Relaxed structures: Ba2Ag4SnGe3

One point defect at a time was put into Ba2Ag4SnGe3: Ge vacancy (5-fold site); Ba vacancy; Ge interstitial. The perfect cell has 30 atoms. Its lattice was held, and the atoms relaxed.

Ba2Ag4SnGe3 (P-4m2), relaxed in r2SCAN:
{"group": "P-4m2", "cell": {"a": 4.624, "c": 11.247}, "sites": [["Ag", "1a", 0, 0, 0], ["Ag", "1b", 0.5, 0.5, 0], ["Ag", "2g", 0, 0.5, 0.3595], ["Ba", "2g", 0, 0.5, 0.7597], ["Ge", "1d", 0, 0, 0.5], ["Ge", "2g", 0, 0.5, 0.1243], ["Sn", "1c", 0.5, 0.5, 0.5]]}

Ba2Ag4SnGe3 (P-4m2), relaxed in PBEsol:
{"group": "P-4m2", "cell": {"a": 4.555, "c": 11.153}, "sites": [["Ag", "1a", 0, 0, 0], ["Ag", "1b", 0.5, 0.5, 0], ["Ag", "2g", 0, 0.5, 0.3585], ["Ba", "2g", 0, 0.5, 0.7593], ["Ge", "1d", 0, 0, 0.5], ["Ge", "2g", 0, 0.5, 0.1248], ["Sn", "1c", 0.5, 0.5, 0.5]]}

A neutral Ge vacancy (5-fold site) in Ba2Ag4SnGe3 (P-4m2), 30-atom cell, relaxed in r2SCAN:
29
Lattice="4.6235 4.6235 0 -9.2471 4.6235 0 0 0 11.2473" pbc="T T T"
Ag -2.566 2.355 0.136
Ag -0.044 4.879 0.135
Ag -6.681 6.892 0.136
Ag -4.58 8.991 0.135
Ge 2.312 4.624 1.289
Ge -6.941 4.628 1.398
Ge -2.306 4.619 1.398
Ba 0 2.312 2.668
Ba -4.679 2.371 2.766
Ba -4.568 6.876 2.766
Ag 2.312 4.624 3.911
Ag -2.277 4.595 4.076
Ag -6.97 4.652 4.076
Sn -2.405 2.228 5.597
Ge 4.555 4.557 5.606
Ge 0.069 4.69 5.606
Sn -2.312 6.935 5.642
Sn -6.842 7.019 5.597
Ge -4.624 4.624 5.65
Ag 0 2.312 6.877
Ag -4.644 2.325 7.207
Ag -4.603 6.923 7.207
Ba -2.276 4.586 8.534
Ba -6.971 4.661 8.534
Ba 2.312 4.624 8.656
Ge -4.703 2.391 9.774
Ge -4.544 6.856 9.774
Ag -4.624 4.624 11.225
Ag -2.312 6.935 11.228

A neutral Ge vacancy (5-fold site) in Ba2Ag4SnGe3 (P-4m2), 30-atom cell, relaxed in PBEsol:
29
Lattice="4.5548 4.5548 0 -9.1097 4.5548 0 0 0 11.1526" pbc="T T T"
Ag -2.473 2.311 0.112
Ag -0.033 4.75 0.112
Ag -6.637 6.799 0.112
Ag -4.522 8.915 0.112
Ge 2.277 4.555 1.309
Ge -6.829 4.551 1.386
Ge -2.281 4.559 1.386
Ba -4.596 2.321 2.723
Ba 0 2.277 2.658
Ba -4.514 6.789 2.723
Ag 2.277 4.555 3.906
Ag -2.254 4.538 4.016
Ag -6.855 4.572 4.016
Sn -2.345 2.225 5.549
Sn -6.765 6.885 5.549
Ge -4.555 4.555 5.598
Ge 0.039 4.596 5.555
Sn -2.277 6.832 5.59
Ge -4.594 9.068 5.555
Ag 0 2.277 6.91
Ag -4.543 6.828 7.152
Ag -0.012 6.836 7.152
Ba -2.238 4.515 8.468
Ba -6.872 4.595 8.468
Ba 2.277 4.555 8.567
Ge -4.622 2.345 9.704
Ge -4.488 6.765 9.704
Ag -4.555 4.555 11.134
Ag -2.277 6.832 11.136

A neutral Ba vacancy in Ba2Ag4SnGe3 (P-4m2), 30-atom cell, relaxed in r2SCAN:
29
Lattice="4.6235 4.6235 0 -9.2471 4.6235 0 0 0 11.2473" pbc="T T T"
Ag 0.04 0.065 0.046
Ag 2.247 2.269 0.045
Ag -2.247 2.354 0.045
Ag -4.624 4.624 0.004
Ag -0.04 4.559 0.046
Ge 2.312 4.624 1.303
Ge -6.911 4.597 1.418
Ge -2.336 4.65 1.418
Ba 0.022 6.915 2.717
Ba -4.645 6.955 2.717
Ag 2.312 4.624 3.927
Ag -6.977 4.638 4.053
Ag -2.27 4.609 4.053
Ge -0.041 0.03 5.599
Sn -2.225 2.269 5.556
Sn 2.225 2.355 5.556
Ge -4.624 4.624 5.62
Ge 0.041 4.594 5.599
Sn -2.312 6.935 5.628
Ag -4.577 2.293 7.175
Ag 0 2.312 7.246
Ag -4.67 6.954 7.175
Ba -6.927 4.615 8.531
Ba -2.32 4.632 8.531
Ba 2.312 4.624 8.604
Ge -4.612 2.305 9.889
Ge 0 2.312 9.864
Ge -4.635 6.942 9.889
Ag -2.312 6.935 11.243

A neutral Ba vacancy in Ba2Ag4SnGe3 (P-4m2), 30-atom cell, relaxed in PBEsol:
29
Lattice="4.5548 4.5548 0 -9.1097 4.5548 0 0 0 11.1526" pbc="T T T"
Ag 0.026 0.053 0.036
Ag 2.223 2.249 0.036
Ag -2.223 2.306 0.036
Ag -0.026 4.501 0.036
Ag -4.555 4.555 0.004
Ge 2.277 4.555 1.33
Ge -6.819 4.54 1.408
Ge -2.291 4.57 1.408
Ba 0.02 6.813 2.69
Ba -4.575 6.852 2.69
Ag 2.277 4.555 3.916
Ag -2.246 4.548 4.003
Ag -6.864 4.561 4.003
Sn -2.218 2.251 5.518
Sn 2.218 2.304 5.518
Ge 0.028 4.543 5.551
Ge -4.555 4.555 5.57
Ge 4.527 4.567 5.551
Sn -2.277 6.832 5.582
Ag -4.521 2.268 7.141
Ag -4.589 6.842 7.141
Ag 0 2.277 7.178
Ba -6.827 4.548 8.462
Ba -2.283 4.562 8.462
Ba 2.277 4.555 8.508
Ge 0 2.277 9.767
Ge -4.568 6.84 9.799
Ge 0.013 6.825 9.799
Ag -2.277 6.832 11.15

A neutral Ge interstitial in Ba2Ag4SnGe3 (P-4m2), 30-atom cell, relaxed in r2SCAN:
31
Lattice="4.6235 4.6235 0 -9.2471 4.6235 0 0 0 11.2473" pbc="T T T"
Ag -0.132 0.503 0.109
Ag -1.811 6.828 0.104
Ge -7.039 4.534 1.288
Ge -2.354 4.563 1.37
Ge 2.233 4.586 1.398
Ba -0.063 2.345 2.728
Ba 0.035 6.901 2.731
Ba -4.731 6.831 2.962
Ag -7.097 4.493 3.875
Ag 2.222 4.549 4.042
Ag -2.356 4.556 4.001
Ge -0.086 0.09 5.528
Ge -4.8 4.488 5.479
Sn -7.121 6.747 5.526
Sn -2.187 6.879 5.525
Sn -2.324 2.259 5.587
Ge -0.065 4.626 5.608
Ag -4.657 6.899 6.7
Ag -4.608 2.331 7.148
Ag -0.051 2.322 7.16
Ba -2.338 4.64 8.45
Ba 2.302 4.589 8.434
Ba -7.215 4.38 8.509
Ge -5.041 6.519 9.152
Ge -4.472 2.272 9.698
Ge -0.063 2.475 9.713
Ag -2.334 2.309 11.189
Ag 2.218 2.289 11.172
Ag -4.664 4.544 11.169
Ag 0.005 4.628 11.188
Ge -4.305 7.262 11.217

A neutral Ge interstitial in Ba2Ag4SnGe3 (P-4m2), 30-atom cell, relaxed in PBEsol:
31
Lattice="4.5548 4.5548 0 -9.1097 4.5548 0 0 0 11.1526" pbc="T T T"
Ag -0.114 0.499 0.115
Ag -1.779 6.742 0.106
Ge -6.903 4.499 1.306
Ge -2.316 4.502 1.351
Ge 2.208 4.521 1.384
Ba -0.053 2.316 2.711
Ba 0.033 6.811 2.714
Ba -4.65 6.748 2.952
Ag -6.957 4.473 3.871
Ag -2.279 4.525 3.938
Ag 2.227 4.535 3.982
Ge -4.641 4.402 5.423
Sn 2.079 2.175 5.475
Sn -2.32 2.267 5.533
Ge 4.487 4.578 5.486
Sn -2.205 6.798 5.476
Ge -0.037 4.522 5.551
Ag -4.626 6.732 6.679
Ag -0.079 2.242 7.095
Ag -0.02 6.815 7.079
Ba -7.149 4.282 8.435
Ba 2.266 4.515 8.357
Ba -2.312 4.572 8.377
Ge -5.022 6.373 9.09
Ge -4.408 2.233 9.597
Ge -0.069 2.437 9.614
Ag -2.304 2.279 11.095
Ag 2.175 2.257 11.069
Ag -4.595 4.465 11.067
Ag 0.016 4.557 11.092
Ge -4.252 7.139 11.151
